Relaxed structures: SnSi2

In SnSi2, every Sn atom was replaced by C, Ge or Pb. Each began in the structure of SnSi2, and the atoms and the lattice relaxed within its symmetry.

CSi2 (C2/m), relaxed in PBE (GPAW):
{"group": "C2/m", "cell": {"a": 11.298, "b": 3.24, "c": 4.897, "beta": 115.68}, "sites": [["C", "4i", 0.0617, 0.5, 0.9668], ["Si", "4i", 0.0773, 0, 0.7595], ["Si", "4i", 0.2317, 0.5, 0.3152]]}

PbSi2 (C2/m), relaxed in PBE (GPAW):
{"group": "C2/m", "cell": {"a": 13.867, "b": 4.195, "c": 6.034, "beta": 115.1}, "sites": [["Pb", "4i", 0.0975, 0.5, 0.9546], ["Si", "4i", 0.0847, 0, 0.668], ["Si", "4i", 0.2389, 0, 0.5926]]}

PbSi2 (C2/m), held on the lattice of SnSi2, relaxed in PBE (GPAW):
{"group": "C2/m", "cell": {"a": 13.626, "b": 4.136, "c": 5.871, "beta": 115.08}, "sites": [["Pb", "4i", 0.0977, 0.5, 0.9557], ["Si", "4i", 0.0848, 0, 0.6693], ["Si", "4i", 0.2386, 0, 0.5909]]}
